Relaxed structures: RhNiAl2

One point defect at a time was put into RhNiAl2: Ni-on-Al antisite; Ni-on-Rh antisite. The perfect cell has 32 atoms. Its lattice was held, and the atoms relaxed.

A neutral Ni-on-Al antisite in RhNiAl2 (P4/mmm), 32-atom cell, relaxed in PBEsol (VASP):
{"group": "I4mm", "cell": {"a": 8.288, "c": 11.623}, "sites": [["Al", "2a", 0, 0, 0.129], ["Al", "2a", 0, 0, 0.3706], ["Al", "2a", 0, 0, 0.6382], ["Al", "4b", 0, 0.5, 0.1284], ["Al", "4b", 0, 0.5, 0.3719], ["Al", "8c", 0.2458, 0.2458, 0.8702], ["Al", "8c", 0.2495, 0.2495, 0.1297], ["Ni", "2a", 0, 0, 0.8575], ["Ni", "8d", 0, 0.2496, 0.2511], ["Ni", "8d", 0, 0.2567, 0.7495], ["Rh", "8d", 0, 0.2482, 0.0002], ["Rh", "8d", 0, 0.2485, 0.5004]]}

A neutral Ni-on-Rh antisite in RhNiAl2 (P4/mmm), 32-atom cell, relaxed in PBEsol (VASP):
{"group": "I4/mmm", "cell": {"a": 8.288, "c": 11.623}, "sites": [["Al", "16n", 0, 0.2462, 0.1298], ["Al", "16n", 0, 0.2506, 0.3698], ["Ni", "2a", 0, 0, 0], ["Ni", "4d", 0, 0.5, 0.25], ["Ni", "4e", 0, 0, 0.2536], ["Ni", "8f", 0.25, 0.25, 0.25], ["Rh", "2b", 0, 0, 0.5], ["Rh", "4c", 0, 0.5, 0], ["Rh", "8h", 0.2484, 0.2484, 0]]}
